Crystal record: Sc4Pd2AuGa (R-3m)

The starting structure is a calculated one from the Alexandria database (agm004801136).

We optimised the atoms and lattice with plane-wave r2SCAN in our DFT code, keeping the symmetry. We then ran the hybrid HSE06 (our DFT code) on the result. For comparison we relaxed it with PBEsol (our DFT code) and the machine-learned potential PET-OMat-S.

Computing times, on virtual CPUs of a shared AMD EPYC server
Method | k-points | One run
r2SCAN (our DFT code) | 9×9×9 | 1.8 min on 1 CPU
r2SCAN (VASP) | 9×9×9 | not given
PBEsol (our DFT code) | 9×9×9 | 60 s on 1 CPU
r2SCAN+SOC (our DFT code) | 9×9×9 | 2.5 min on 2 CPUs
MS1 (VASP) | 9×9×9 | not given
HSE06 (our DFT code) | 9×9×9 | 68 s on 16 CPUs
PET-OMat-S | n/a | under 1 s on 1 CPU
One run is the wall time to compute the 8-atom cell from scratch, at fixed geometry with those k-points, plus any analysis of its bands, orbitals and charges, which differs between methods.

HSE06 tends to make a metal's bands too wide and its moments too large, so a GGA is often nearer to measurement. The density of states is a broadened average over interpolated bands, and can be 20% or more from the value at the Fermi level itself.

data_Sc4Pd2AuGa
_symmetry_space_group_name_H-M 'R-3m'
_symmetry_Int_Tables_number 166
_cell_length_a 4.704
_cell_length_b 4.704
_cell_length_c 23.208
_cell_angle_alpha 90
_cell_angle_beta 90
_cell_angle_gamma 120
loop_
_atom_site_label
_atom_site_fract_x
_atom_site_fract_y
_atom_site_fract_z
Sc1 0 0 0.124
Sc2 0 0 0.375
Ga1 0 0 0.5
Pd1 0 0 0.2439
Au1 0 0 0

Formation energy (eV/atom): r2SCAN gives −0.857, PBEsol gives −0.816, PET-OMat-S gives −0.802
Volume per atom (Å³): r2SCAN gives 18.53, PBEsol gives 18.08, PET-OMat-S gives 18.90
Bulk modulus (GPa): PBEsol gives 112, PET-OMat-S gives 97
Density of states at E_F (states/eV per atom): r2SCAN gives 0.60, HSE06 gives 0.49, PBEsol gives 0.68
Shear modulus (GPa): PBEsol gives 39, PET-OMat-S gives 28
Debye temperature from elasticity (K): PBEsol gives 288, PET-OMat-S gives 248
Highest phonon at Γ (cm⁻¹): PBEsol gives 233, PET-OMat-S gives 221

It has no band gap in r2SCAN. It has none in HSE06 either.

At 0 K, PBEsol finds no imaginary vibration at the zone centre, though PET-OMat-S finds a vibration that is very soft or unstable.